Relaxed structures: Sn2GeSi

One point defect at a time was put into Sn2GeSi: Ge-on-Si antisite (next to 1 Ge and 3 Sn); Sn vacancy (site 3 of 6); Sn interstitial. The perfect cell has 24 atoms. Its lattice was held, and the atoms relaxed.

A neutral Ge-on-Si antisite (next to 1 Ge and 3 Sn) in Sn2GeSi (Pm), 24-atom cell, relaxed in r2SCAN:
24
Lattice="0 -8.5818 0 -7.4364 -4.2909 0.012 0.017 4.2909 -10.5193" pbc="T T T"
Sn -0.127 -4.291 -10.438
Si -3.557 -2.15 -10.41
Sn -0.122 0 -10.444
Si -3.557 2.15 -10.41
Sn -4.83 -4.291 -9.594
Si -1.353 -2.144 -9.563
Sn -4.829 0 -9.628
Si -1.353 2.144 -9.563
Ge -1.331 -6.437 -7.135
Ge -1.331 -2.144 -7.135
Si -4.837 -4.291 -7.001
Ge -4.847 0 -6.999
Ge -2.48 -4.291 -6.318
Ge -2.452 0 -6.316
Sn -6.192 -6.412 -6.236
Sn -6.192 -2.17 -6.236
Sn -2.403 -4.291 -3.663
Sn -2.388 0 -3.668
Sn -6.261 -10.73 -3.409
Sn -6.261 -6.433 -3.409
Ge -0.049 -4.291 -2.572
Ge -0.046 0 -2.559
Sn -3.656 -6.443 -2.481
Sn -3.656 -2.139 -2.481

A neutral Ge-on-Si antisite (next to 1 Ge and 3 Sn) in Sn2GeSi (Pm), 24-atom cell, relaxed in PBEsol:
24
Lattice="0 -8.5593 0 -7.4087 -4.2796 0.0063 0.0089 4.2796 -10.4871" pbc="T T T"
Sn -0.137 -4.28 -10.403
Si -3.552 -2.145 -10.378
Sn -0.131 0 -10.411
Si -3.552 2.145 -10.378
Sn -4.822 -4.28 -9.57
Sn -4.821 0 -9.605
Si -1.353 -2.137 -9.533
Si -1.353 2.137 -9.533
Ge -1.332 -6.421 -7.11
Ge -1.332 -2.139 -7.11
Si -4.83 -4.28 -6.983
Ge -4.841 0 -6.98
Ge -2.478 -4.28 -6.307
Ge -2.449 0 -6.306
Sn -6.178 -6.393 -6.221
Sn -6.178 -2.166 -6.221
Sn -2.397 -4.28 -3.662
Sn -2.377 0 -3.669
Sn -6.234 -10.702 -3.404
Sn -6.234 -6.416 -3.404
Ge -0.051 -4.28 -2.565
Sn -3.637 -6.428 -2.472
Sn -3.637 -2.131 -2.472
Ge -0.046 0 -2.548

A neutral Sn vacancy (site 3 of 6) in Sn2GeSi (Pm), 24-atom cell, relaxed in r2SCAN:
23
Lattice="0 -8.5818 0 -7.4364 -4.2909 0.012 0.017 4.2909 -10.5193" pbc="T T T"
Sn -0.084 -4.291 -10.459
Si -3.515 -2.203 -10.461
Si -3.515 2.203 -10.461
Sn -0.112 0 -10.44
Sn -4.739 0 -9.691
Sn -4.822 -4.291 -9.558
Si -1.337 -2.153 -9.55
Si -1.337 2.153 -9.55
Ge -1.338 -6.405 -7.102
Ge -1.338 -2.177 -7.102
Si -4.854 -4.291 -6.972
Si -4.897 0 -7.006
Ge -2.535 0 -6.567
Sn -6.189 -6.42 -6.172
Ge -2.516 -4.291 -6.23
Sn -6.189 -2.161 -6.172
Sn -2.503 -4.291 -3.546
Sn -6.25 -10.762 -3.31
Sn -6.25 -6.402 -3.31
Sn -3.481 -6.885 -2.572
Ge -0.076 -4.291 -2.586
Sn -3.481 -1.697 -2.572
Ge -0.351 0 -2.604

A neutral Sn vacancy (site 3 of 6) in Sn2GeSi (Pm), 24-atom cell, relaxed in PBEsol:
23
Lattice="0 -8.5593 0 -7.4087 -4.2796 0.0063 0.0089 4.2796 -10.4871" pbc="T T T"
Si -3.504 -2.197 -10.45
Si -3.504 2.197 -10.45
Sn -0.102 -4.28 -10.447
Sn -0.118 0 -10.41
Sn -4.733 0 -9.683
Sn -4.807 -4.28 -9.539
Si -1.339 -2.147 -9.515
Si -1.339 2.147 -9.515
Ge -1.336 -6.383 -7.068
Ge -1.336 -2.177 -7.068
Si -4.845 -4.28 -6.956
Si -4.912 0 -6.999
Ge -2.541 0 -6.585
Ge -2.517 -4.28 -6.198
Sn -6.172 -6.399 -6.133
Sn -6.172 -2.161 -6.133
Sn -2.503 -4.28 -3.519
Sn -6.21 -10.778 -3.267
Sn -6.21 -6.341 -3.267
Sn -3.41 -6.915 -2.586
Ge -0.051 -4.28 -2.584
Sn -3.41 -1.644 -2.586
Ge -0.488 0 -2.623

A neutral Sn interstitial in Sn2GeSi (Pm), 24-atom cell, relaxed in r2SCAN:
25
Lattice="0 -8.5818 0 -7.4364 -4.2909 0.012 0.017 4.2909 -10.5193" pbc="T T T"
Si -3.55 -2.054 -10.403
Sn -4.878 0.079 -9.759
Sn -4.792 -4.244 -9.724
Si -1.304 -2.158 -9.697
Si -1.303 2.123 -9.726
Ge -1.174 -2.231 -7.332
Ge -1.222 2.225 -7.313
Si -4.899 -0.013 -7.157
Si -4.755 -4.318 -7.145
Ge -2.39 -4.279 -6.493
Sn -6.127 -2.201 -6.374
Sn -2.367 -0.035 -6.435
Sn -6.101 -6.425 -6.311
Sn -4.569 -8.442 -4.119
Ge -1.599 -1.065 -4.037
Sn -2.198 -4.347 -3.835
Sn -6.379 -2.383 -3.499
Sn -6.403 -5.935 -3.429
Ge -7.233 -8.469 -2.734
Sn -3.63 -2.285 -2.588
Ge -1.093 -7.862 -2.485
Sn -3.354 -6.459 -2.43
Sn -0.181 -8.588 -0.125
Sn -0.084 -4.314 -0.093
Si -3.54 -2.104 0.002

A neutral Sn interstitial in Sn2GeSi (Pm), 24-atom cell, relaxed in PBEsol:
25
Lattice="0 -8.5593 0 -7.4087 -4.2796 0.0063 0.0089 4.2796 -10.4871" pbc="T T T"
Si -3.526 -2.051 -10.377
Si -3.524 2.196 -10.437
Sn -4.796 -4.214 -9.682
Si -1.281 -2.171 -9.693
Sn -4.877 0.079 -9.74
Si -1.298 2.115 -9.685
Ge -1.211 -6.286 -7.281
Ge -1.17 -2.185 -7.313
Si -4.754 -4.264 -7.107
Si -4.939 0.04 -7.14
Ge -2.394 -4.223 -6.474
Sn -2.401 0.029 -6.464
Sn -6.108 -2.157 -6.317
Sn -6.097 -6.345 -6.22
Ge -1.601 -1.318 -4.18
Sn -4.472 -8.482 -4.136
Sn -2.134 -4.279 -3.824
Sn -6.431 -2.421 -3.461
Sn -6.248 -5.842 -3.302
Ge -7.139 -8.415 -2.724
Ge -1.176 -8.037 -2.579
Sn -3.702 -2.3 -2.523
Sn -3.348 -6.407 -2.45
Sn -0.18 -0.035 -0.184
Sn -0.091 -4.305 -0.096
